Relaxed structures: Ag3Cu4

In Ag3Cu4, one Ag atom in 15 (12-fold site) was replaced by Ni, Cd or Pt. All runs used one cell of 35 atoms, in which the atoms and the lattice relaxed.

Ag3Cu4 (I4/mmm), relaxed in r2SCAN:
{"group": "I4/mmm", "cell": {"a": 2.843, "c": 24.195}, "sites": [["Ag", "2a", 0, 0, 0], ["Ag", "4e", 0, 0, 0.4125], ["Cu", "4e", 0, 0, 0.1618], ["Cu", "4e", 0, 0, 0.2794]]}

Ag3Cu4 (I4/mmm), relaxed in HSEsol:
{"group": "I4/mmm", "cell": {"a": 2.85, "c": 23.828}, "sites": [["Ag", "2a", 0, 0, 0], ["Ag", "4e", 0, 0, 0.4135], ["Cu", "4e", 0, 0, 0.1605], ["Cu", "4e", 0, 0, 0.2797]]}

Ag3Cu4 (I4/mmm), relaxed in HSE06:
{"group": "I4/mmm", "cell": {"a": 2.896, "c": 24.184}, "sites": [["Ag", "2a", 0, 0, 0], ["Ag", "4e", 0, 0, 0.4133], ["Cu", "4e", 0, 0, 0.1608], ["Cu", "4e", 0, 0, 0.2796]]}

Ni substituting for Ag (12-fold site) in Ag3Cu4 (I4/mmm), 1 in 15, relaxed in r2SCAN:
{"group": "I4/m", "cell": {"a": 6.228, "c": 24.84}, "sites": [["Ag", "4e", 0, 0, 0.4147], ["Ag", "8h", 0.1141, 0.3029, 0.5], ["Ag", "16i", 0.0983, 0.2976, 0.0848], ["Cu", "4e", 0, 0, 0.1601], ["Cu", "4e", 0, 0, 0.28], ["Cu", "16i", 0.0995, 0.3004, 0.3402], ["Cu", "16i", 0.1001, 0.3, 0.22], ["Ni", "2a", 0, 0, 0]]}

Ni substituting for Ag (12-fold site) in Ag3Cu4 (I4/mmm), 1 in 15, relaxed in PBEsol:
{"group": "I4/m", "cell": {"a": 6.143, "c": 24.958}, "sites": [["Ag", "4e", 0, 0, 0.4159], ["Ag", "8h", 0.113, 0.3027, 0.5], ["Ag", "16i", 0.0984, 0.298, 0.0837], ["Cu", "4e", 0, 0, 0.1585], ["Cu", "4e", 0, 0, 0.2805], ["Cu", "16i", 0.0996, 0.3002, 0.3417], ["Cu", "16i", 0.1001, 0.3, 0.2195], ["Ni", "2a", 0, 0, 0]]}

Ni substituting for Ag (12-fold site) in Ag3Cu4 (I4/mmm), 1 in 15, relaxed in HSEsol:
{"group": "I4/m", "cell": {"a": 6.135, "c": 25.336}, "sites": [["Ag", "4e", 0, 0, 0.4165], ["Ag", "8h", 0.1137, 0.3029, 0.5], ["Ag", "16i", 0.0983, 0.2979, 0.0831], ["Cu", "4e", 0, 0, 0.1577], ["Cu", "4e", 0, 0, 0.2808], ["Cu", "16i", 0.0996, 0.3003, 0.3425], ["Cu", "16i", 0.1001, 0.3, 0.2193], ["Ni", "2a", 0, 0, 0]]}

Ni substituting for Ag (12-fold site) in Ag3Cu4 (I4/mmm), 1 in 15, relaxed in HSE06:
{"group": "I4/m", "cell": {"a": 6.227, "c": 25.735}, "sites": [["Ag", "4e", 0, 0, 0.4164], ["Ag", "8h", 0.1143, 0.3029, 0.5], ["Ag", "16i", 0.0983, 0.2977, 0.0831], ["Cu", "4e", 0, 0, 0.1579], ["Cu", "4e", 0, 0, 0.2808], ["Cu", "16i", 0.0996, 0.3005, 0.3424], ["Cu", "16i", 0.1002, 0.2999, 0.2194], ["Ni", "2a", 0, 0, 0]]}

Cd substituting for Ag (12-fold site) in Ag3Cu4 (I4/mmm), 1 in 15, relaxed in r2SCAN:
{"group": "I4/m", "cell": {"a": 6.362, "c": 24.277}, "sites": [["Ag", "4e", 0, 0, 0.4121], ["Ag", "8h", 0.0977, 0.2993, 0.5], ["Ag", "16i", 0.1005, 0.3008, 0.0882], ["Cd", "2a", 0, 0, 0], ["Cu", "4e", 0, 0, 0.1621], ["Cu", "4e", 0, 0, 0.2792], ["Cu", "16i", 0.0999, 0.3001, 0.2207], ["Cu", "16i", 0.0999, 0.2996, 0.3378]]}

Cd substituting for Ag (12-fold site) in Ag3Cu4 (I4/mmm), 1 in 15, relaxed in PBEsol:
{"group": "I4/m", "cell": {"a": 6.323, "c": 24.01}, "sites": [["Ag", "4e", 0, 0, 0.413], ["Ag", "8h", 0.0977, 0.2994, 0.5], ["Ag", "16i", 0.1005, 0.3009, 0.0874], ["Cd", "2a", 0, 0, 0], ["Cu", "4e", 0, 0, 0.1611], ["Cu", "4e", 0, 0, 0.2795], ["Cu", "16i", 0.0999, 0.3001, 0.2203], ["Cu", "16i", 0.1001, 0.2995, 0.3389]]}

Cd substituting for Ag (12-fold site) in Ag3Cu4 (I4/mmm), 1 in 15, relaxed in HSEsol:
{"group": "I4/m", "cell": {"a": 6.349, "c": 24.129}, "sites": [["Ag", "4e", 0, 0, 0.4131], ["Ag", "8h", 0.0978, 0.2993, 0.5], ["Ag", "16i", 0.1005, 0.3008, 0.0872], ["Cd", "2a", 0, 0, 0], ["Cu", "4e", 0, 0, 0.1609], ["Cu", "4e", 0, 0, 0.2795], ["Cu", "16i", 0.0999, 0.3, 0.2203], ["Cu", "16i", 0.0999, 0.2996, 0.3391]]}

Cd substituting for Ag (12-fold site) in Ag3Cu4 (I4/mmm), 1 in 15, relaxed in HSE06:
{"group": "I4/m", "cell": {"a": 6.445, "c": 24.529}, "sites": [["Ag", "4e", 0, 0, 0.4129], ["Ag", "8h", 0.0977, 0.2992, 0.5], ["Ag", "16i", 0.1005, 0.3008, 0.0874], ["Cd", "2a", 0, 0, 0], ["Cu", "4e", 0, 0, 0.1611], ["Cu", "4e", 0, 0, 0.2794], ["Cu", "16i", 0.0999, 0.3, 0.2204], ["Cu", "16i", 0.0999, 0.2996, 0.3389]]}

Pt substituting for Ag (12-fold site) in Ag3Cu4 (I4/mmm), 1 in 15, relaxed in r2SCAN:
{"group": "I4/m", "cell": {"a": 6.369, "c": 23.973}, "sites": [["Ag", "4e", 0, 0, 0.4126], ["Ag", "8h", 0.1046, 0.2995, 0.5], ["Ag", "16i", 0.0993, 0.2986, 0.0868], ["Cu", "4e", 0, 0, 0.162], ["Cu", "4e", 0, 0, 0.2795], ["Cu", "16i", 0.0992, 0.301, 0.3386], ["Cu", "16i", 0.1005, 0.3, 0.2205], ["Pt", "2a", 0, 0, 0]]}

Pt substituting for Ag (12-fold site) in Ag3Cu4 (I4/mmm), 1 in 15, relaxed in PBEsol:
{"group": "I4/m", "cell": {"a": 6.311, "c": 23.863}, "sites": [["Ag", "4e", 0, 0, 0.4135], ["Ag", "8h", 0.1037, 0.2997, 0.5], ["Ag", "16i", 0.0994, 0.2987, 0.086], ["Cu", "4e", 0, 0, 0.1607], ["Cu", "4e", 0, 0, 0.2799], ["Cu", "16i", 0.0993, 0.301, 0.3397], ["Cu", "16i", 0.1004, 0.2999, 0.2202], ["Pt", "2a", 0, 0, 0]]}

Pt substituting for Ag (12-fold site) in Ag3Cu4 (I4/mmm), 1 in 15, relaxed in HSEsol:
{"group": "I4/m", "cell": {"a": 6.352, "c": 23.853}, "sites": [["Ag", "4e", 0, 0, 0.4136], ["Ag", "8h", 0.1045, 0.2998, 0.5], ["Ag", "16i", 0.0993, 0.2983, 0.0857], ["Cu", "4e", 0, 0, 0.1606], ["Cu", "4e", 0, 0, 0.2799], ["Cu", "16i", 0.0992, 0.3011, 0.3399], ["Cu", "16i", 0.1005, 0.3, 0.2202], ["Pt", "2a", 0, 0, 0]]}

Pt substituting for Ag (12-fold site) in Ag3Cu4 (I4/mmm), 1 in 15, relaxed in HSE06:
{"group": "I4/m", "cell": {"a": 6.449, "c": 24.21}, "sites": [["Ag", "4e", 0, 0, 0.4135], ["Ag", "8h", 0.1056, 0.2999, 0.5], ["Ag", "16i", 0.0991, 0.2979, 0.0857], ["Cu", "4e", 0, 0, 0.1608], ["Cu", "4e", 0, 0, 0.2798], ["Cu", "16i", 0.0991, 0.3013, 0.3398], ["Cu", "16i", 0.1006, 0.3, 0.2203], ["Pt", "2a", 0, 0, 0]]}
